Computed properties of PtCuAu2 (P2/m)

PtCuAu2 was modelled from PtPdAu2 (P2/m; itself made from PdAu by substitution) by replacing Pd by Cu.

The geometry is from PBE (Quantum ESPRESSO, 50 Ry cutoff) under symmetry constraints. Values from the machine-learned potential MACE-MPA-0 follow a separate relaxation.

Computing times, on virtual CPUs of a shared server
Method | k-points | One run
PBE (Quantum ESPRESSO) | 8×13×8 | 1.7 min on 6 CPUs
MACE-MPA-0 | n/a | under 1 s on 1 CPU
One run is the wall time to compute the 4-atom cell from scratch, at fixed geometry with those k-points, plus any analysis of its bands, orbitals and charges, which differs between methods.

The density of states is a broadened average over interpolated bands, and can be 20% or more from the value at the Fermi level itself. The Fermi velocity is from interpolated bands, which at times puts it 10 to 20% too low.

Formation energy (eV/atom): PBE gives −0.012, MACE-MPA-0 gives −0.006
Volume per atom (Å³): PBE gives 15.95, MACE-MPA-0 gives 16.10
Bulk modulus (GPa): MACE-MPA-0 gives 159
Density of states at E_F (states/eV per atom): PBE gives 0.38
Mean Fermi velocity (10⁵ m/s): PBE gives 7.0

It has no band gap in PBE.

At 0 K, MACE-MPA-0 finds no imaginary vibration in a supercell of 64 atoms.

The crystal is monoclinic (P2/m). Its primitive cell in extended XYZ format, in Å:
4
Lattice="1.5209 0 4.531 0 2.9096 0 -4.8088 0 0.095" pbc="T T T"
Cu 0.76 1.455 2.265
Pt -1.644 0 2.313
Au 0 0 0
Au -2.404 1.455 0.048